Crystal record: BaSrAu4Ag2Zn4 (C2/m)

BaSrAu4Ag2Zn4 was derived from SrAu2AgZn2 (P-3m1) by replacing 50% of the Sr by Ba in an ordered pattern.

How was it computed?
The geometry is from r2SCAN (our DFT code, 500 eV cutoff) under symmetry constraints. Values from the hybrid HSE06 (our DFT code), PBEsol (our DFT code) and the machine-learned potential PET-OMat-S follow a separate relaxation.

Computing times, on virtual CPUs of a shared AMD EPYC server
Method | k-points | One run
r2SCAN (our DFT code) | 8×8×8 | 3.5 min on 2 CPUs
PBEsol (our DFT code) | 8×8×8 | 3.5 min on 2 CPUs
TM (VASP) | 8×8×8 | not given
r2SCAN+D3(BJ) (our DFT code) | 8×8×8 | 99 s on 2 CPUs
HSE06 (our DFT code) | 8×8×8 | 1.7 min on 16 CPUs
HISS (our DFT code) | 8×8×8 | 2.3 min on 16 CPUs
PET-OMat-S | n/a | under 1 s on 1 CPU
One run is the wall time to compute the 12-atom cell from scratch, at fixed geometry with those k-points, plus any analysis of its bands, orbitals and charges, which differs between methods.

HSE06 tends to make a metal's bands too wide and its moments too large, so a GGA is often nearer to measurement. The density of states is a broadened average over interpolated bands, and can be 20% or more from the value at the Fermi level itself.

Where are the atoms?
Monoclinic, C2/m (No. 12), with a = 16.552 Å, b = 4.506 Å, c = 7.796 Å, β = 117.9°
Zn 4i (0.6692, 0, 0.001), 4i (0.1654, 0, 0.498)
Ba 2a (0, 0, 0)
Sr 2d (0, 1/2, 1/2)
Ag 4i (0.2511, 0, 0.251)
Au 4i (0.1464, 0, 0.811), 4i (0.6499, 0, 0.318)

What does the calculation predict?
Property | r2SCAN | HSE06 | PBEsol | PET-OMat-S
Formation energy (eV/atom) | −0.441 | −0.402 | −0.393 | −0.421
Volume per atom (Å³) | 21.41 | 21.88 | 20.69 | 22.08
Bulk modulus (GPa) | n/a | n/a | 71 | 59
Density of states within 0.4 eV of E_F (states/eV per atom) | 0.35 | 0.31 | 0.36 | n/a
Shear modulus (GPa) | n/a | n/a | 26 | 20
Debye temperature from elasticity (K) | n/a | n/a | 197 | 172

It has no band gap in r2SCAN. It has none in HSE06 or HISS either.

What is known of its stability?
At 0 K, r2SCAN finds no imaginary vibration at the zone centre. Its r2SCAN energy of mixing from SrAu2AgZn2 and BaAu2AgZn2 in the P-3m1 structure is +4 meV/atom.